Trigonal Hf2NiCu3Al2 from first principles

The starting structure is a calculated one from the Open Quantum Materials Database.

The geometry is from r2SCAN (our DFT code, 500 eV cutoff) under symmetry constraints. Single-point runs followed with the hybrid HSE06 (our DFT code). Values from PBEsol (our DFT code) and the machine-learned potential MACE-MPA-0 follow a separate relaxation.

Computing times, on virtual CPUs of a shared AMD EPYC server
Method | k-points | One run
r2SCAN (our DFT code) | 10×10×5 | 75 s on 1 CPU
r2SCAN (VASP) | 10×10×5 | not given
PBEsol (our DFT code) | 10×10×5 | 59 s on 1 CPU
r2SCAN+rVV10 (our DFT code) | 10×10×5 | 81 s on 2 CPUs
HSE06 (our DFT code) | 10×10×5 | 61 s on 12 CPUs
MACE-MPA-0 | n/a | under 1 s on 1 CPU
One run is the wall time to compute the 8-atom cell from scratch, at fixed geometry with those k-points, plus any analysis of its bands, orbitals and charges, which differs between methods.

The properties listed below are for a state with no moment on Ni. HSE06 tends to make a metal's bands too wide and its moments too large, so a GGA is often nearer to measurement. The density of states is a broadened average over interpolated bands, and can be 20% or more from the value at the Fermi level itself.

data_Hf2NiCu3Al2
_symmetry_space_group_name_H-M 'P3m1'
_symmetry_Int_Tables_number 156
_cell_length_a 4.153
_cell_length_b 4.153
_cell_length_c 7.906
_cell_angle_alpha 90
_cell_angle_beta 90
_cell_angle_gamma 120
loop_
_atom_site_label
_atom_site_fract_x
_atom_site_fract_y
_atom_site_fract_z
Al1 0.6667 0.3333 0.745
Al2 0.6667 0.3333 0.2473
Ni1 0 0 0.6726
Cu1 0 0 0.342
Cu2 0.3333 0.6667 0.8396
Cu3 0.3333 0.6667 0.1644
Hf1 0 0 0.0003
Hf2 0.3333 0.6667 0.5076

Formation energy (eV/atom): r2SCAN gives −0.441, PBEsol gives −0.430, MACE-MPA-0 gives −0.409
Volume per atom (Å³): r2SCAN gives 14.76, PBEsol gives 14.59, MACE-MPA-0 gives 15.09
Bulk modulus (GPa): PBEsol gives 152, MACE-MPA-0 gives 143
Density of states at E_F (states/eV per atom): r2SCAN gives 0.37, HSE06 gives 0.27, PBEsol gives 0.41
Shear modulus (GPa): PBEsol gives 82, MACE-MPA-0 gives 69
Debye temperature from elasticity (K): PBEsol gives 400, MACE-MPA-0 gives 372

It has no band gap in r2SCAN. It has none in HSE06 either.

At 0 K, PBEsol finds no imaginary vibration at the zone centre.